Relaxed structures: PdNiBi2

Films of PdNiBi2 with (11-20) faces were cut to different thicknesses. Each has the bulk's composition, and bare surfaces. The in-plane lattice was held at the bulk's, and all atoms relaxed.

The (11-20) surface of PdNiBi2 (P-3m1), 4.3 Å film, relaxed in PBE (Quantum ESPRESSO):
8
Lattice="5.5149 0 0 0 7.3557 0 0 0 15.1255" pbc="T T F"
Bi 4.289 1.839 6.239
Bi 1.226 5.517 6.239
Ni 0 0 7.563
Pd 2.757 0 7.563
Ni 0 3.678 7.563
Pd 2.757 3.678 7.563
Bi 1.226 1.839 8.887
Bi 4.289 5.517 8.887

The (11-20) surface of PdNiBi2 (P-3m1), 6.4 Å film, relaxed in PBE (Quantum ESPRESSO):
12
Lattice="5.5149 0 0 0 7.3557 0 0 0 17.2509" pbc="T T F"
Bi 4.261 1.262 6.496
Bi 1.254 6.094 6.496
Pd 2.757 3.678 6.662
Ni 0 3.678 6.765
Ni 0 0 8.625
Pd 2.757 0 8.625
Bi 1.31 2.367 8.625
Bi 4.204 4.989 8.625
Ni 0 3.678 10.486
Pd 2.757 3.678 10.588
Bi 4.261 1.262 10.755
Bi 1.254 6.094 10.755

The (11-20) surface of PdNiBi2 (P-3m1), 8.5 Å film, relaxed in PBE (Quantum ESPRESSO):
16
Lattice="5.5149 0 0 0 7.3557 0 0 0 19.3764" pbc="T T F"
Bi 4.3 1.328 6.486
Bi 1.215 6.028 6.486
Pd 2.757 3.678 6.704
Ni 0 3.678 6.809
Ni 0 0 8.546
Pd 2.757 0 8.457
Bi 1.312 2.426 8.697
Bi 4.203 4.929 8.697
Bi 4.203 1.252 10.679
Bi 1.312 6.104 10.679
Ni 0 3.678 10.831
Pd 2.757 3.678 10.919
Ni 0 0 12.567
Pd 2.757 0 12.672
Bi 1.215 2.35 12.89
Bi 4.3 5.006 12.89
